Relaxed structures: MoS2

In MoS2, one Mo atom in 8 was replaced by Co, Ga or Ge. All runs used one cell of 24 atoms, in which the atoms and the lattice relaxed.

MoS2 (P63/mmc), relaxed in r2SCAN+rVV10:
{"group": "P6_3/mmc", "cell": {"a": 3.173, "c": 12.436}, "sites": [["Mo", "2c", "1/3", "2/3", 0.25], ["S", "4f", "1/3", "2/3", 0.6249]]}

Co substituting for Mo in MoS2 (P63/mmc), 1 in 8, spin-polarized, relaxed in r2SCAN+rVV10:
{"group": "P-6m2", "cell": {"a": 6.358, "c": 12.381}, "sites": [["Co", "1a", 0, 0, 0], ["Mo", "1f", "2/3", "1/3", 0.5], ["Mo", "3j", 0.5007, 0.0013, 0], ["Mo", "3k", 0.1667, 0.3333, 0.5], ["S", "2g", 0, 0, 0.3746], ["S", "2i", "2/3", "1/3", 0.1261], ["S", "6n", 0.0001, 0.5001, 0.3744], ["S", "6n", 0.1639, 0.3278, 0.1219]]}

Co substituting for Mo in MoS2 (P63/mmc), 1 in 8, spin-polarized, relaxed in rVV10 (doubtful):
{"group": "P-6m2", "cell": {"a": 6.445, "c": 12.337}, "sites": [["Co", "1a", 0, 0, 0], ["Mo", "1f", "2/3", "1/3", 0.5], ["Mo", "3j", 0.5012, 0.0024, 0], ["Mo", "3k", 0.1667, 0.3333, 0.5], ["S", "2g", 0, 0, 0.3725], ["S", "2i", "2/3", "1/3", 0.1281], ["S", "6n", 0.0002, 0.5001, 0.3724], ["S", "6n", 0.1634, 0.3268, 0.1234]]}

Ga substituting for Mo in MoS2 (P63/mmc), 1 in 8, relaxed in r2SCAN+rVV10:
{"group": "P-6m2", "cell": {"a": 6.435, "c": 12.262}, "sites": [["Ga", "1a", 0, 0, 0], ["Mo", "1f", "2/3", "1/3", 0.5], ["Mo", "3j", 0.004, 0.502, 0], ["Mo", "3k", 0.1667, 0.3334, 0.5], ["S", "2g", 0, 0, 0.3745], ["S", "2i", "2/3", "1/3", 0.1241], ["S", "6n", 0, 0.5, 0.3744], ["S", "6n", 0.1694, 0.3389, 0.1258]]}

Ga substituting for Mo in MoS2 (P63/mmc), 1 in 8, relaxed in rVV10:
{"group": "P-6m2", "cell": {"a": 6.53, "c": 12.253}, "sites": [["Ga", "1a", 0, 0, 0], ["Mo", "1f", "2/3", "1/3", 0.5], ["Mo", "3j", 0.005, 0.5025, 0], ["Mo", "3k", 0.1667, 0.3334, 0.5], ["S", "2g", 0, 0, 0.3728], ["S", "2i", "2/3", "1/3", 0.1255], ["S", "6n", 0.1703, 0.3406, 0.1278], ["S", "6n", 0.5, 0, 0.3727]]}

Ge substituting for Mo in MoS2 (P63/mmc), 1 in 8, relaxed in r2SCAN+rVV10:
{"group": "P-6m2", "cell": {"a": 6.444, "c": 12.272}, "sites": [["Ge", "1a", 0, 0, 0], ["Mo", "1f", "2/3", "1/3", 0.5], ["Mo", "3j", 0.0008, 0.5004, 0], ["Mo", "3k", 0.1667, 0.3334, 0.5], ["S", "2g", 0, 0, 0.3747], ["S", "2i", "2/3", "1/3", 0.1249], ["S", "6n", 0.0001, 0.5, 0.3746], ["S", "6n", 0.1688, 0.3377, 0.1243]]}

Ge substituting for Mo in MoS2 (P63/mmc), 1 in 8, relaxed in rVV10:
{"group": "P-6m2", "cell": {"a": 6.545, "c": 12.246}, "sites": [["Ge", "1a", 0, 0, 0], ["Mo", "1f", "2/3", "1/3", 0.5], ["Mo", "3j", 0.003, 0.5015, 0], ["Mo", "3k", 0.1667, 0.3334, 0.5], ["S", "2g", 0, 0, 0.3729], ["S", "2i", "2/3", "1/3", 0.126], ["S", "6n", 0, 0.5, 0.3728], ["S", "6n", 0.1706, 0.3413, 0.1269]]}
